Computed properties of Sn2SbNbO6 (Pmm2)

Sn2SbNbO6 was modelled from Pb2BiVO6 (Pmm2; itself made from PbTiO3 by substitution) by replacing Bi by Sb, then replacing V by Nb, then replacing Pb by Sn.

Method
The geometry is from rev-vdW-DF2 (VASP, 520 eV cutoff) under symmetry constraints. Single-point runs followed with the hybrid HSE06@PBE (GPAW).

Computing times, on virtual CPUs of a shared server
Method | k-points | One run
rev-vdW-DF2 (VASP) | 8×4×6 | not given
HSE06@PBE (GPAW) | 4×2×3 | 3.2 min on 4 CPUs
One run is the wall time to compute the 10-atom cell from scratch, at fixed geometry with those k-points, plus any analysis of its bands, orbitals and charges, which differs between methods.

A machine-learned potential finds that this structure, once disturbed, distorts and gains at least 104 meV per atom. The HSE06@PBE k-mesh misses a band edge, which was reached by a step of 0.24 eV along the rev-vdW-DF2 bands.

Properties
Band gap (eV): rev-vdW-DF2 gives 0.95, HSE06@PBE gives 1.80
Formation energy (eV/atom): rev-vdW-DF2 gives −1.777
Volume per atom (Å³): rev-vdW-DF2 gives 15.96

In rev-vdW-DF2 the gap is indirect; the valence edge is mainly O p.

Structure
data_Sn2SbNbO6
_symmetry_space_group_name_H-M 'Pmm2'
_symmetry_Int_Tables_number 25
_cell_length_a 3.901
_cell_length_b 7.982
_cell_length_c 5.125
_cell_angle_alpha 90
_cell_angle_beta 90
_cell_angle_gamma 90
loop_
_atom_site_label
_atom_site_fract_x
_atom_site_fract_y
_atom_site_fract_z
O1 0.5 0.2343 0.5453
O2 0 0 0.5195
O3 0.5 0 0.0705
O4 0 0.5 0.5593
O5 0.5 0.5 0.9531
Nb1 0.5 0 0.4173
Sn1 0 0.2766 0.8243
Sb1 0.5 0.5 0.3609

Nb has 5 O at 1.78 to 2.02 Å; Sn has 6 O at 2.24 to 2.72 Å; Sb has 5 O at 2.09 to 2.32 Å.